Computed properties of Rh8Sn (I4/mmm)

The starting structure is a calculated one from the Alexandria database (agm002380077).

Method
Our DFT code relaxed the cell in r2SCAN, with our DFT code's soft PAW datasets, plane waves to 500 eV, Gaussian smearing of 0.1 eV. That geometry also served for the hybrid HSE06 (our DFT code). A copy was also relaxed with PBEsol (our DFT code) and the machine-learned potential PET-OMat-S.

Computing times, on virtual CPUs of a shared AMD EPYC server
Method | k-points | One run
r2SCAN (our DFT code) | 9×9×9 | 78 s on 1 CPU
r2SCAN (VASP) | 9×9×9 | not given
PBEsol (our DFT code) | 9×9×9 | 70 s on 1 CPU
r2SCAN+SOC (our DFT code) | 9×9×9 | 2.7 min on 2 CPUs
HSE06 (our DFT code) | 9×9×9 | 74 s on 16 CPUs
PET-OMat-S | n/a | under 1 s on 1 CPU
One run is the wall time to compute the 9-atom cell from scratch, at fixed geometry with those k-points, plus any analysis of its bands, orbitals and charges, which differs between methods.

HSE06 tends to make a metal's bands too wide and its moments too large, so a GGA is often nearer to measurement. The density of states is a broadened average over interpolated bands, and can be 20% or more from the value at the Fermi level itself.

Properties
Property | r2SCAN | HSE06 | PBEsol | PET-OMat-S
Formation energy (eV/atom) | −0.069 | n/a | −0.071 | −0.070
Volume per atom (Å³) | 14.36 | n/a | 14.14 | 14.71
Bulk modulus (GPa) | n/a | n/a | 262 | 221
Density of states at E_F (states/eV per atom) | 1.52 | 1.06 | 1.57 | n/a
Shear modulus (GPa) | n/a | n/a | 118 | 98
Debye temperature from elasticity (K) | n/a | n/a | 425 | 391
Highest phonon at Γ (cm⁻¹) | n/a | n/a | 221 | 205

It has no band gap in r2SCAN, and the states at the Fermi level are mainly Rh d. It has none in HSE06 either.

Stability
At 0 K, PBEsol finds no imaginary vibration at the zone centre.

Structure
data_Rh8Sn
_symmetry_space_group_name_H-M 'I4/mmm'
_symmetry_Int_Tables_number 139
_cell_length_a 8.18
_cell_length_b 8.18
_cell_length_c 3.863
_cell_angle_alpha 90
_cell_angle_beta 90
_cell_angle_gamma 90
loop_
_atom_site_label
_atom_site_fract_x
_atom_site_fract_y
_atom_site_fract_z
Rh1 0.3286 0.3286 0
Rh2 0 0.3369 0
Sn1 0 0 0